Ba2ScAuS6 (Fm-3m)

Ba2ScAuS6 was modelled from Ba2ScAuO6 (Fm-3m) by replacing O by S.

How was it computed?
r2SCAN: meta-GGA DFT (VASP), gave the structure
PBEsol: plane-wave DFT (Quantum ESPRESSO), relaxed for itself
MACE-MPA-0: machine-learned potential, relaxed for itself
MS-PBEl: meta-GGA DFT (VASP), at the r2SCAN geometry

Computing times, on virtual CPUs of a shared Intel Xeon server
Method | k-points | One run
r2SCAN (VASP) | 7×7×7 | not given
PBEsol (Quantum ESPRESSO) | 7×7×7 | 2.8 min on 6 CPUs
TPSS (VASP) | 7×7×7 | not given
MS-PBEl (VASP) | 7×7×7 | not given
HSE06 (VASP) | 4×4×4 | not given
MACE-MPA-0 | n/a | under 1 s on 1 CPU
One run is the wall time to compute the 10-atom cell from scratch, at fixed geometry with those k-points, plus any analysis of its bands, orbitals and charges, which differs between methods.

A machine-learned potential finds that this structure, once disturbed, distorts and gains at least 169 meV per atom. The formation energy's elemental references include the S8 molecule. MS-PBEl is a meta-GGA “made simple”, meant for molecules on metals. The density of states is a broadened average over interpolated bands, and can be 20% or more from the value at the Fermi level itself.

What does the calculation predict?
Property | r2SCAN | PBEsol | MACE-MPA-0 | MS-PBEl
Formation energy (eV/atom) | −1.306 | −1.165 | −1.060 | n/a
Volume per atom (Å³) | 23.96 | 23.13 | 24.79 | n/a
Bulk modulus (GPa) | n/a | n/a | 59 | n/a
Density of states at E_F (states/eV per atom) | 0.54 | 0.56 | n/a | 0.48

It has no band gap in r2SCAN, and the states at the Fermi level are mainly S p.

What is known of its stability?
At 0 K, MACE-MPA-0 finds it unstable, with imaginary vibration at the zone centre (down to 84i cm⁻¹).

Where are the atoms?
data_Ba2ScAuS6
_symmetry_space_group_name_H-M 'Fm-3m'
_symmetry_Int_Tables_number 225
_cell_length_a 9.859
_cell_length_b 9.859
_cell_length_c 9.859
_cell_angle_alpha 90
_cell_angle_beta 90
_cell_angle_gamma 90
loop_
_atom_site_label
_atom_site_fract_x
_atom_site_fract_y
_atom_site_fract_z
S1 0 0 0.2454
Sc1 0 0 0.5
Ba1 0.25 0.25 0.25
Au1 0 0 0